Relaxed structures: C8H6O4

Hydrostatic pressure was applied to C8H6O4. The atoms and the lattice relaxed at each pressure.

C8H6O4 (P-1), relaxed in r2SCAN+D3(BJ) (our DFT code) (doubtful: two programs disagree under rVV10):
{"group": "P-1", "cell": {"a": 6.669, "b": 7.063, "c": 7.993, "alpha": 91.33, "beta": 104.81, "gamma": 112.8}, "sites": [["C", "2i", 0.0918, 0.3761, 0.6971], ["C", "2i", 0.1725, 0.289, 0.851], ["C", "2i", 0.1793, 0.0953, 0.8272], ["C", "2i", 0.2438, 0.3999, 0.0197], ["C", "2i", 0.2567, 0.0046, 0.9681], ["C", "2i", 0.3186, 0.3077, 0.1563], ["C", "2i", 0.3253, 0.1148, 0.1318], ["C", "2i", 0.4347, 0.2196, 0.4191], ["H", "2i", 0.0492, 0.617, 0.617], ["H", "2i", 0.1214, 0.0139, 0.6961], ["H", "2i", 0.2404, 0.5501, 0.0398], ["H", "2i", 0.2599, 0.8544, 0.9489], ["H", "2i", 0.3057, 0.1546, 0.4871], ["H", "2i", 0.394, 0.7217, 0.4926], ["O", "2i", 0.0174, 0.2808, 0.547], ["O", "2i", 0.1036, 0.5647, 0.7296], ["O", "2i", 0.4001, 0.3831, 0.3297], ["O", "2i", 0.4085, 0.0615, 0.2877]]}

C8H6O4 (P-1), relaxed in rVV10 (our DFT code) (doubtful: two programs disagree under rVV10):
{"group": "P-1", "cell": {"a": 6.66, "b": 7.062, "c": 8.02, "alpha": 91.83, "beta": 104.41, "gamma": 112.43}, "sites": [["C", "2i", 0.0908, 0.3733, 0.6976], ["C", "2i", 0.173, 0.2869, 0.8512], ["C", "2i", 0.1802, 0.0917, 0.8269], ["C", "2i", 0.244, 0.3986, 0.0205], ["C", "2i", 0.2568, 0.0006, 0.9678], ["C", "2i", 0.3184, 0.3061, 0.1571], ["C", "2i", 0.3247, 0.1116, 0.1321], ["C", "2i", 0.4328, 0.2175, 0.4214], ["H", "2i", 0.0485, 0.6174, 0.6185], ["H", "2i", 0.1232, 0.0095, 0.6955], ["H", "2i", 0.2399, 0.5497, 0.0414], ["H", "2i", 0.2596, 0.849, 0.948], ["H", "2i", 0.3013, 0.1532, 0.4883], ["H", "2i", 0.3959, 0.7246, 0.4898], ["O", "2i", 0.0151, 0.2765, 0.5465], ["O", "2i", 0.1024, 0.5644, 0.7312], ["O", "2i", 0.3996, 0.3835, 0.3315], ["O", "2i", 0.4074, 0.0569, 0.2885]]}

C8H6O4 (P-1), relaxed in r2SCAN+rVV10 (our DFT code):
{"group": "P-1", "cell": {"a": 6.62, "b": 7.053, "c": 7.972, "alpha": 91.34, "beta": 104.53, "gamma": 113.63}, "sites": [["C", "2i", 0.0906, 0.3761, 0.6969], ["C", "2i", 0.1717, 0.2894, 0.8509], ["C", "2i", 0.1787, 0.0956, 0.8263], ["C", "2i", 0.2434, 0.4009, 0.02], ["C", "2i", 0.2572, 0.0055, 0.967], ["C", "2i", 0.3194, 0.3092, 0.1564], ["C", "2i", 0.3264, 0.1163, 0.1312], ["C", "2i", 0.4365, 0.2213, 0.4191], ["H", "2i", 0.0484, 0.6175, 0.6171], ["H", "2i", 0.1202, 0.0137, 0.6946], ["H", "2i", 0.24, 0.5515, 0.0409], ["H", "2i", 0.2604, 0.8549, 0.9472], ["H", "2i", 0.305, 0.1537, 0.487], ["H", "2i", 0.3902, 0.7177, 0.4922], ["O", "2i", 0.0165, 0.2801, 0.5463], ["O", "2i", 0.1022, 0.5649, 0.7299], ["O", "2i", 0.4022, 0.3853, 0.3302], ["O", "2i", 0.4106, 0.0634, 0.287]]}

C8H6O4 (P-1), relaxed in HSE06+D3(BJ) (our DFT code):
{"group": "P-1", "cell": {"a": 6.854, "b": 7.115, "c": 8.057, "alpha": 91.31, "beta": 105.8, "gamma": 112.08}, "sites": [["C", "2i", 0.0917, 0.377, 0.6964], ["C", "2i", 0.1725, 0.2897, 0.8499], ["C", "2i", 0.1797, 0.0986, 0.8258], ["C", "2i", 0.2423, 0.3985, 0.0178], ["C", "2i", 0.2557, 0.0077, 0.9661], ["C", "2i", 0.3158, 0.3067, 0.1538], ["C", "2i", 0.3223, 0.1155, 0.1292], ["C", "2i", 0.4275, 0.2173, 0.4142], ["H", "2i", 0.0486, 0.615, 0.6185], ["H", "2i", 0.1239, 0.0192, 0.6949], ["H", "2i", 0.2384, 0.5473, 0.0378], ["H", "2i", 0.2599, 0.859, 0.9466], ["H", "2i", 0.3015, 0.1539, 0.4794], ["H", "2i", 0.4068, 0.7269, 0.4943], ["O", "2i", 0.0195, 0.284, 0.5474], ["O", "2i", 0.1019, 0.5622, 0.7294], ["O", "2i", 0.3954, 0.3794, 0.3263], ["O", "2i", 0.4035, 0.0628, 0.2846]]}

C8H6O4 (P-1), relaxed in rev-vdW-DF2 (CP2K):
{"group": "P-1", "cell": {"a": 6.693, "b": 7.128, "c": 8.045, "alpha": 91.33, "beta": 104.8, "gamma": 113.17}, "sites": [["C", "2i", 0.0897, 0.3748, 0.6977], ["C", "2i", 0.1718, 0.2886, 0.8508], ["C", "2i", 0.1795, 0.0956, 0.8264], ["C", "2i", 0.2429, 0.3987, 0.0199], ["C", "2i", 0.257, 0.0053, 0.9671], ["C", "2i", 0.318, 0.3067, 0.1563], ["C", "2i", 0.325, 0.1148, 0.1313], ["C", "2i", 0.4321, 0.2176, 0.4203], ["H", "2i", 0.0446, 0.616, 0.6161], ["H", "2i", 0.1222, 0.0144, 0.6947], ["H", "2i", 0.2387, 0.5487, 0.0411], ["H", "2i", 0.2606, 0.855, 0.9475], ["H", "2i", 0.2977, 0.15, 0.4845], ["H", "2i", 0.3966, 0.7236, 0.4883], ["O", "2i", 0.0158, 0.2791, 0.5454], ["O", "2i", 0.0979, 0.5631, 0.731], ["O", "2i", 0.4006, 0.3836, 0.331], ["O", "2i", 0.4096, 0.0602, 0.2878]]}

C8H6O4 (P-1), at 1 GPa, relaxed in r2SCAN+D3(BJ) (our DFT code) (doubtful: two programs disagree under rVV10):
{"group": "P-1", "cell": {"a": 6.493, "b": 6.94, "c": 7.92, "alpha": 91.45, "beta": 104.17, "gamma": 113.86}, "sites": [["C", "2i", 0.0887, 0.3749, 0.6974], ["C", "2i", 0.1717, 0.2885, 0.8519], ["C", "2i", 0.1802, 0.0924, 0.8272], ["C", "2i", 0.2423, 0.4014, 0.0218], ["C", "2i", 0.2586, 0.001, 0.9684], ["C", "2i", 0.319, 0.3086, 0.1587], ["C", "2i", 0.3273, 0.1133, 0.1333], ["C", "2i", 0.4368, 0.2194, 0.4226], ["H", "2i", 0.0446, 0.6193, 0.616], ["H", "2i", 0.1218, 0.0092, 0.6951], ["H", "2i", 0.2371, 0.5534, 0.0429], ["H", "2i", 0.2617, 0.8484, 0.9485], ["H", "2i", 0.3032, 0.1496, 0.4914], ["H", "2i", 0.3867, 0.7173, 0.4891], ["O", "2i", 0.0153, 0.2767, 0.5462], ["O", "2i", 0.0972, 0.5653, 0.7297], ["O", "2i", 0.4002, 0.3851, 0.3333], ["O", "2i", 0.4113, 0.0592, 0.2896]]}

C8H6O4 (P-1), at 1 GPa, relaxed in rVV10 (our DFT code) (doubtful: two programs disagree under rVV10):
{"group": "P-1", "cell": {"a": 6.499, "b": 6.947, "c": 7.959, "alpha": 91.76, "beta": 103.88, "gamma": 113.47}, "sites": [["C", "2i", 0.0881, 0.3727, 0.6984], ["C", "2i", 0.1725, 0.287, 0.8527], ["C", "2i", 0.1818, 0.0898, 0.8279], ["C", "2i", 0.2421, 0.4002, 0.0228], ["C", "2i", 0.2592, 0.9979, 0.9692], ["C", "2i", 0.3182, 0.3069, 0.1598], ["C", "2i", 0.3265, 0.1103, 0.1343], ["C", "2i", 0.4331, 0.2163, 0.4251], ["H", "2i", 0.0443, 0.6198, 0.6173], ["H", "2i", 0.1248, 0.0064, 0.6957], ["H", "2i", 0.2353, 0.5525, 0.0444], ["H", "2i", 0.262, 0.8441, 0.949], ["H", "2i", 0.2967, 0.1466, 0.4921], ["H", "2i", 0.3911, 0.7214, 0.4857], ["O", "2i", 0.0128, 0.2729, 0.5466], ["O", "2i", 0.0968, 0.5656, 0.7312], ["O", "2i", 0.3981, 0.3846, 0.3352], ["O", "2i", 0.4096, 0.0545, 0.2911]]}

C8H6O4 (P-1), at 1 GPa, relaxed in r2SCAN+rVV10 (our DFT code):
{"group": "P-1", "cell": {"a": 6.45, "b": 6.93, "c": 7.903, "alpha": 91.49, "beta": 103.93, "gamma": 114.18}, "sites": [["C", "2i", 0.0883, 0.3749, 0.6974], ["C", "2i", 0.1711, 0.2885, 0.852], ["C", "2i", 0.1797, 0.0921, 0.8269], ["C", "2i", 0.2422, 0.4019, 0.0222], ["C", "2i", 0.2586, 0.0009, 0.9681], ["C", "2i", 0.3195, 0.3092, 0.159], ["C", "2i", 0.3278, 0.1136, 0.1333], ["C", "2i", 0.4372, 0.2197, 0.423], ["H", "2i", 0.0447, 0.62, 0.6159], ["H", "2i", 0.1208, 0.0085, 0.6944], ["H", "2i", 0.2374, 0.5545, 0.0436], ["H", "2i", 0.2615, 0.8477, 0.948], ["H", "2i", 0.3015, 0.1487, 0.4915], ["H", "2i", 0.385, 0.7162, 0.4882], ["O", "2i", 0.0145, 0.2761, 0.546], ["O", "2i", 0.0972, 0.5658, 0.7298], ["O", "2i", 0.4014, 0.3861, 0.3338], ["O", "2i", 0.4124, 0.0596, 0.2896]]}

C8H6O4 (P-1), at 1 GPa, relaxed in HSE06+D3(BJ) (our DFT code):
{"group": "P-1", "cell": {"a": 6.598, "b": 6.963, "c": 7.938, "alpha": 91.46, "beta": 104.6, "gamma": 113.1}, "sites": [["C", "2i", 0.089, 0.3752, 0.6968], ["C", "2i", 0.1725, 0.2884, 0.8512], ["C", "2i", 0.1804, 0.0935, 0.8265], ["C", "2i", 0.2427, 0.4001, 0.0205], ["C", "2i", 0.2576, 0.0016, 0.9674], ["C", "2i", 0.3181, 0.3073, 0.1572], ["C", "2i", 0.3254, 0.1125, 0.1319], ["C", "2i", 0.4327, 0.2172, 0.4195], ["H", "2i", 0.0439, 0.6175, 0.6175], ["H", "2i", 0.1233, 0.0117, 0.6944], ["H", "2i", 0.2373, 0.5513, 0.0413], ["H", "2i", 0.2611, 0.8497, 0.9473], ["H", "2i", 0.3019, 0.15, 0.4876], ["H", "2i", 0.3951, 0.7227, 0.4905], ["O", "2i", 0.0173, 0.2791, 0.5466], ["O", "2i", 0.0958, 0.5628, 0.7297], ["O", "2i", 0.3986, 0.3819, 0.331], ["O", "2i", 0.408, 0.0591, 0.288]]}

C8H6O4 (P-1), at 1 GPa, relaxed in rev-vdW-DF2 (CP2K):
{"group": "P-1", "cell": {"a": 6.506, "b": 6.99, "c": 7.976, "alpha": 91.35, "beta": 104.07, "gamma": 113.98}, "sites": [["C", "2i", 0.0881, 0.3736, 0.6976], ["C", "2i", 0.1719, 0.2876, 0.8515], ["C", "2i", 0.1805, 0.0913, 0.8268], ["C", "2i", 0.2426, 0.4001, 0.0211], ["C", "2i", 0.258, 0.9995, 0.9681], ["C", "2i", 0.3186, 0.3067, 0.158], ["C", "2i", 0.326, 0.1113, 0.1329], ["C", "2i", 0.4325, 0.2158, 0.4234], ["H", "2i", 0.0424, 0.6194, 0.6137], ["H", "2i", 0.1226, 0.0082, 0.6945], ["H", "2i", 0.2378, 0.5526, 0.0428], ["H", "2i", 0.2607, 0.8462, 0.9482], ["H", "2i", 0.293, 0.1449, 0.4883], ["H", "2i", 0.3915, 0.7225, 0.4854], ["O", "2i", 0.0133, 0.2741, 0.5449], ["O", "2i", 0.0951, 0.5649, 0.7298], ["O", "2i", 0.4012, 0.3851, 0.3335], ["O", "2i", 0.41, 0.0553, 0.2901]]}

C8H6O4 (P-1), at 2 GPa, relaxed in r2SCAN+D3(BJ) (our DFT code):
{"group": "P-1", "cell": {"a": 6.361, "b": 6.85, "c": 7.857, "alpha": 91.6, "beta": 103.55, "gamma": 114.16}, "sites": [["C", "2i", 0.0871, 0.3739, 0.6975], ["C", "2i", 0.1714, 0.2878, 0.8526], ["C", "2i", 0.1803, 0.0893, 0.8275], ["C", "2i", 0.2423, 0.4025, 0.0232], ["C", "2i", 0.2592, 0.9972, 0.9692], ["C", "2i", 0.32, 0.309, 0.1605], ["C", "2i", 0.3286, 0.1113, 0.1347], ["C", "2i", 0.4388, 0.219, 0.4256], ["H", "2i", 0.0421, 0.6212, 0.6149], ["H", "2i", 0.1209, 0.0046, 0.6948], ["H", "2i", 0.2367, 0.5564, 0.0447], ["H", "2i", 0.2613, 0.8423, 0.949], ["H", "2i", 0.3024, 0.1477, 0.4957], ["H", "2i", 0.3814, 0.716, 0.4868], ["O", "2i", 0.0136, 0.2734, 0.5457], ["O", "2i", 0.0938, 0.5659, 0.7295], ["O", "2i", 0.4014, 0.3865, 0.3358], ["O", "2i", 0.4131, 0.0565, 0.2916]]}

C8H6O4 (P-1), at 2 GPa, relaxed in rVV10 (our DFT code):
{"group": "P-1", "cell": {"a": 6.371, "b": 6.861, "c": 7.892, "alpha": 91.91, "beta": 103.24, "gamma": 113.6}, "sites": [["C", "2i", 0.0871, 0.3716, 0.6983], ["C", "2i", 0.1731, 0.2861, 0.853], ["C", "2i", 0.1818, 0.0862, 0.8281], ["C", "2i", 0.2439, 0.4014, 0.0238], ["C", "2i", 0.2592, 0.9934, 0.9699], ["C", "2i", 0.3207, 0.3073, 0.1613], ["C", "2i", 0.3282, 0.1079, 0.1356], ["C", "2i", 0.4367, 0.2162, 0.4278], ["H", "2i", 0.0415, 0.6213, 0.6161], ["H", "2i", 0.1234, 0.0012, 0.6953], ["H", "2i", 0.2381, 0.5561, 0.0458], ["H", "2i", 0.2603, 0.8371, 0.9496], ["H", "2i", 0.2975, 0.1461, 0.4961], ["H", "2i", 0.3847, 0.7211, 0.4835], ["O", "2i", 0.012, 0.27, 0.5459], ["O", "2i", 0.093, 0.5656, 0.7309], ["O", "2i", 0.4023, 0.3866, 0.3373], ["O", "2i", 0.4124, 0.0518, 0.2929]]}

C8H6O4 (P-1), at 2 GPa, relaxed in r2SCAN+rVV10 (our DFT code):
{"group": "P-1", "cell": {"a": 6.329, "b": 6.842, "c": 7.843, "alpha": 91.62, "beta": 103.35, "gamma": 114.48}, "sites": [["C", "2i", 0.0866, 0.374, 0.6975], ["C", "2i", 0.171, 0.288, 0.8527], ["C", "2i", 0.18, 0.0893, 0.8271], ["C", "2i", 0.2423, 0.4031, 0.0235], ["C", "2i", 0.2592, 0.9972, 0.9687], ["C", "2i", 0.3204, 0.3096, 0.1607], ["C", "2i", 0.329, 0.1116, 0.1346], ["C", "2i", 0.4386, 0.219, 0.4256], ["H", "2i", 0.0422, 0.6219, 0.6146], ["H", "2i", 0.12, 0.0043, 0.6941], ["H", "2i", 0.237, 0.5575, 0.0455], ["H", "2i", 0.2611, 0.8419, 0.9483], ["H", "2i", 0.3, 0.1464, 0.4952], ["H", "2i", 0.3807, 0.7155, 0.4859], ["O", "2i", 0.0128, 0.2729, 0.5455], ["O", "2i", 0.0937, 0.5664, 0.7295], ["O", "2i", 0.4024, 0.3873, 0.3362], ["O", "2i", 0.4138, 0.0568, 0.2913]]}

C8H6O4 (P-1), at 2 GPa, relaxed in HSE06+D3(BJ) (our DFT code):
{"group": "P-1", "cell": {"a": 6.443, "b": 6.865, "c": 7.882, "alpha": 91.59, "beta": 104.1, "gamma": 113.62}, "sites": [["C", "2i", 0.087, 0.3743, 0.6972], ["C", "2i", 0.1718, 0.2877, 0.8523], ["C", "2i", 0.1811, 0.0908, 0.827], ["C", "2i", 0.2419, 0.4013, 0.0223], ["C", "2i", 0.2587, 0.998, 0.9684], ["C", "2i", 0.3185, 0.3077, 0.1594], ["C", "2i", 0.3266, 0.1105, 0.1336], ["C", "2i", 0.4331, 0.216, 0.4227], ["H", "2i", 0.0421, 0.6199, 0.6165], ["H", "2i", 0.1237, 0.0077, 0.6943], ["H", "2i", 0.236, 0.5545, 0.0436], ["H", "2i", 0.262, 0.844, 0.9479], ["H", "2i", 0.2975, 0.1458, 0.4905], ["H", "2i", 0.3912, 0.7217, 0.4866], ["O", "2i", 0.0144, 0.2754, 0.5465], ["O", "2i", 0.0931, 0.5642, 0.7297], ["O", "2i", 0.3988, 0.3831, 0.334], ["O", "2i", 0.4099, 0.0564, 0.2902]]}

C8H6O4 (P-1), at 2 GPa, relaxed in rev-vdW-DF2 (CP2K):
{"group": "P-1", "cell": {"a": 6.375, "b": 6.895, "c": 7.918, "alpha": 91.54, "beta": 103.37, "gamma": 114.33}, "sites": [["C", "2i", 0.0866, 0.3732, 0.6977], ["C", "2i", 0.1714, 0.2874, 0.8519], ["C", "2i", 0.1806, 0.0888, 0.8268], ["C", "2i", 0.2423, 0.4019, 0.022], ["C", "2i", 0.2591, 0.9966, 0.9683], ["C", "2i", 0.3199, 0.3082, 0.1591], ["C", "2i", 0.3282, 0.1106, 0.1335], ["C", "2i", 0.435, 0.2164, 0.4249], ["H", "2i", 0.0404, 0.6219, 0.6124], ["H", "2i", 0.1221, 0.0042, 0.694], ["H", "2i", 0.2369, 0.5563, 0.0441], ["H", "2i", 0.2612, 0.8411, 0.9482], ["H", "2i", 0.2913, 0.1427, 0.4899], ["H", "2i", 0.3866, 0.7199, 0.4835], ["O", "2i", 0.012, 0.2713, 0.5446], ["O", "2i", 0.0923, 0.5663, 0.7295], ["O", "2i", 0.4034, 0.3881, 0.335], ["O", "2i", 0.415, 0.055, 0.2907]]}

C8H6O4 (P-1), at 4 GPa, relaxed in r2SCAN+D3(BJ) (our DFT code):
{"group": "P-1", "cell": {"a": 6.186, "b": 6.72, "c": 7.78, "alpha": 91.76, "beta": 102.85, "gamma": 114.8}, "sites": [["C", "2i", 0.0853, 0.3734, 0.6976], ["C", "2i", 0.1719, 0.2881, 0.8534], ["C", "2i", 0.1815, 0.0863, 0.8274], ["C", "2i", 0.2423, 0.4051, 0.025], ["C", "2i", 0.2602, 0.9927, 0.9696], ["C", "2i", 0.3212, 0.3102, 0.1626], ["C", "2i", 0.3302, 0.1091, 0.1361], ["C", "2i", 0.4401, 0.2179, 0.4288], ["H", "2i", 0.0382, 0.6243, 0.6127], ["H", "2i", 0.1212, 0.9998, 0.6939], ["H", "2i", 0.236, 0.5613, 0.0474], ["H", "2i", 0.2607, 0.8345, 0.9489], ["H", "2i", 0.2985, 0.1432, 0.4993], ["H", "2i", 0.3756, 0.7143, 0.4833], ["O", "2i", 0.0124, 0.2693, 0.5451], ["O", "2i", 0.0886, 0.5673, 0.7288], ["O", "2i", 0.4027, 0.3887, 0.339], ["O", "2i", 0.4151, 0.0529, 0.2933]]}

C8H6O4 (P-1), at 4 GPa, relaxed in rVV10 (our DFT code):
{"group": "P-1", "cell": {"a": 6.206, "b": 6.737, "c": 7.825, "alpha": 91.95, "beta": 102.67, "gamma": 114.37}, "sites": [["C", "2i", 0.085, 0.3709, 0.6983], ["C", "2i", 0.1733, 0.2863, 0.8538], ["C", "2i", 0.1832, 0.0835, 0.8283], ["C", "2i", 0.2436, 0.4037, 0.0254], ["C", "2i", 0.2603, 0.9892, 0.9706], ["C", "2i", 0.3217, 0.3083, 0.1632], ["C", "2i", 0.3297, 0.1059, 0.1371], ["C", "2i", 0.438, 0.2152, 0.4309], ["H", "2i", 0.0371, 0.6239, 0.6141], ["H", "2i", 0.1241, 0.9969, 0.6948], ["H", "2i", 0.2369, 0.5605, 0.0481], ["H", "2i", 0.2597, 0.8298, 0.95], ["H", "2i", 0.2939, 0.1412, 0.4995], ["H", "2i", 0.3788, 0.719, 0.4802], ["O", "2i", 0.0105, 0.266, 0.5452], ["O", "2i", 0.0871, 0.5665, 0.7302], ["O", "2i", 0.4031, 0.3886, 0.3402], ["O", "2i", 0.4146, 0.0485, 0.2948]]}

C8H6O4 (P-1), at 4 GPa, relaxed in r2SCAN+rVV10 (our DFT code):
{"group": "P-1", "cell": {"a": 6.164, "b": 6.715, "c": 7.773, "alpha": 91.77, "beta": 102.75, "gamma": 115.02}, "sites": [["C", "2i", 0.0851, 0.3736, 0.6977], ["C", "2i", 0.1717, 0.2883, 0.8535], ["C", "2i", 0.1813, 0.0863, 0.8273], ["C", "2i", 0.2424, 0.4056, 0.0253], ["C", "2i", 0.2602, 0.9927, 0.9695], ["C", "2i", 0.3216, 0.3106, 0.1628], ["C", "2i", 0.3306, 0.1094, 0.1362], ["C", "2i", 0.4403, 0.2179, 0.429], ["H", "2i", 0.0381, 0.6249, 0.6123], ["H", "2i", 0.1203, 0.9995, 0.6935], ["H", "2i", 0.2364, 0.5623, 0.0481], ["H", "2i", 0.2604, 0.8341, 0.9486], ["H", "2i", 0.297, 0.1421, 0.4991], ["H", "2i", 0.3746, 0.7137, 0.4825], ["O", "2i", 0.0121, 0.269, 0.5449], ["O", "2i", 0.0884, 0.5677, 0.7287], ["O", "2i", 0.4034, 0.3892, 0.3394], ["O", "2i", 0.416, 0.0532, 0.2933]]}

C8H6O4 (P-1), at 4 GPa, relaxed in HSE06+D3(BJ) (our DFT code):
{"group": "P-1", "cell": {"a": 6.241, "b": 6.728, "c": 7.791, "alpha": 91.75, "beta": 103.22, "gamma": 114.42}, "sites": [["C", "2i", 0.0852, 0.3734, 0.6973], ["C", "2i", 0.1723, 0.2877, 0.8531], ["C", "2i", 0.1821, 0.0872, 0.8271], ["C", "2i", 0.2423, 0.4039, 0.0242], ["C", "2i", 0.2598, 0.9931, 0.969], ["C", "2i", 0.3202, 0.309, 0.1617], ["C", "2i", 0.3287, 0.1082, 0.1353], ["C", "2i", 0.4362, 0.2158, 0.4265], ["H", "2i", 0.038, 0.6229, 0.6146], ["H", "2i", 0.1236, 0.002, 0.6934], ["H", "2i", 0.2356, 0.5597, 0.0464], ["H", "2i", 0.2614, 0.8355, 0.948], ["H", "2i", 0.2955, 0.1421, 0.4958], ["H", "2i", 0.3826, 0.7185, 0.4833], ["O", "2i", 0.0131, 0.271, 0.5456], ["O", "2i", 0.0876, 0.5654, 0.7291], ["O", "2i", 0.4011, 0.3859, 0.3375], ["O", "2i", 0.4128, 0.053, 0.2924]]}

C8H6O4 (P-1), at 4 GPa, relaxed in rev-vdW-DF2 (CP2K):
{"group": "P-1", "cell": {"a": 6.199, "b": 6.752, "c": 7.842, "alpha": 91.67, "beta": 102.68, "gamma": 115.03}, "sites": [["C", "2i", 0.0848, 0.3731, 0.6982], ["C", "2i", 0.1721, 0.2883, 0.8532], ["C", "2i", 0.182, 0.0861, 0.8272], ["C", "2i", 0.2428, 0.4052, 0.0244], ["C", "2i", 0.2597, 0.9918, 0.9691], ["C", "2i", 0.3216, 0.3097, 0.1616], ["C", "2i", 0.3295, 0.108, 0.1353], ["C", "2i", 0.4375, 0.2154, 0.4286], ["H", "2i", 0.0338, 0.6247, 0.6098], ["H", "2i", 0.1225, 0.9996, 0.6936], ["H", "2i", 0.2369, 0.5624, 0.0477], ["H", "2i", 0.2596, 0.8324, 0.9482], ["H", "2i", 0.2891, 0.1387, 0.4948], ["H", "2i", 0.379, 0.7183, 0.4803], ["O", "2i", 0.0129, 0.2675, 0.5443], ["O", "2i", 0.0836, 0.5671, 0.7287], ["O", "2i", 0.4059, 0.3908, 0.3386], ["O", "2i", 0.4163, 0.0504, 0.2927]]}
